Relaxed structures: Mg6CdZnO8

In Mg6CdZnO8, one O atom in 16 (next to 6 Mg) was replaced by N, P or As. All runs used one cell of 32 atoms, in which the atoms and the lattice relaxed.

Mg6CdZnO8 (P4/mmm), relaxed in PBEsol (VASP):
{"group": "P4/mmm", "cell": {"a": 4.325, "c": 8.58}, "sites": [["Cd", "1b", 0, 0, 0.5], ["Mg", "1c", 0.5, 0.5, 0], ["Mg", "1d", 0.5, 0.5, 0.5], ["Mg", "4i", 0, 0.5, 0.2436], ["O", "2e", 0, 0.5, 0.5], ["O", "2f", 0, 0.5, 0], ["O", "2g", 0, 0, 0.2349], ["O", "2h", 0.5, 0.5, 0.2502], ["Zn", "1a", 0, 0, 0]]}

N substituting for O (next to 6 Mg) in Mg6CdZnO8 (P4/mmm), 1 in 16, spin-polarized, relaxed in PBEsol (VASP):
{"group": "I4mm", "cell": {"a": 6.107, "c": 17.253}, "sites": [["Cd", "4b", 0, 0.5, 0.249], ["Mg", "2a", 0, 0, 0.0012], ["Mg", "2a", 0, 0, 0.2493], ["Mg", "2a", 0, 0, 0.4991], ["Mg", "2a", 0, 0, 0.7513], ["Mg", "8c", 0.249, 0.249, 0.1207], ["Mg", "8c", 0.2499, 0.2499, 0.8783], ["N", "2a", 0, 0, 0.1258], ["O", "2a", 0, 0, 0.3738], ["O", "2a", 0, 0, 0.6256], ["O", "2a", 0, 0, 0.8768], ["O", "4b", 0, 0.5, 0.1171], ["O", "4b", 0, 0.5, 0.382], ["O", "8c", 0.2464, 0.2464, 0.7528], ["O", "8c", 0.2468, 0.2468, 0.4988], ["Zn", "4b", 0, 0.5, 0.4993]]}

P substituting for O (next to 6 Mg) in Mg6CdZnO8 (P4/mmm), 1 in 16, spin-polarized, relaxed in PBEsol (VASP):
{"group": "I4mm", "cell": {"a": 5.975, "c": 19.801}, "sites": [["Cd", "4b", 0, 0.5, 0.236], ["Mg", "2a", 0, 0, 0.2761], ["Mg", "2a", 0, 0, 0.4882], ["Mg", "2a", 0, 0, 0.7799], ["Mg", "2a", 0, 0, 0.9887], ["Mg", "8c", 0.2363, 0.2363, 0.5985], ["Mg", "8c", 0.2497, 0.2497, 0.8795], ["O", "2a", 0, 0, 0.3841], ["O", "2a", 0, 0, 0.601], ["O", "2a", 0, 0, 0.8859], ["O", "4b", 0, 0.5, 0.1114], ["O", "4b", 0, 0.5, 0.3887], ["O", "8c", 0.2451, 0.2451, 0.7754], ["O", "8c", 0.2494, 0.2494, 0.996], ["P", "2a", 0, 0, 0.1487], ["Zn", "4b", 0, 0.5, 0.4887]]}

As substituting for O (next to 6 Mg) in Mg6CdZnO8 (P4/mmm), 1 in 16, spin-polarized, relaxed in PBEsol (VASP):
{"group": "I4mm", "cell": {"a": 5.944, "c": 21.05}, "sites": [["As", "2a", 0, 0, 0.1581], ["Cd", "4b", 0, 0.5, 0.2487], ["Mg", "2a", 0, 0, 0.2849], ["Mg", "2a", 0, 0, 0.4861], ["Mg", "2a", 0, 0, 0.7891], ["Mg", "2a", 0, 0, 0.9818], ["Mg", "8c", 0.2384, 0.2384, 0.5891], ["Mg", "8c", 0.2494, 0.2494, 0.3834], ["O", "2a", 0, 0, 0.3872], ["O", "2a", 0, 0, 0.5904], ["O", "2a", 0, 0, 0.8869], ["O", "4b", 0, 0.5, 0.0931], ["O", "4b", 0, 0.5, 0.3914], ["O", "8c", 0.2463, 0.2463, 0.7844], ["O", "8c", 0.2469, 0.2469, 0.9918], ["Zn", "4b", 0, 0.5, 0.4874]]}
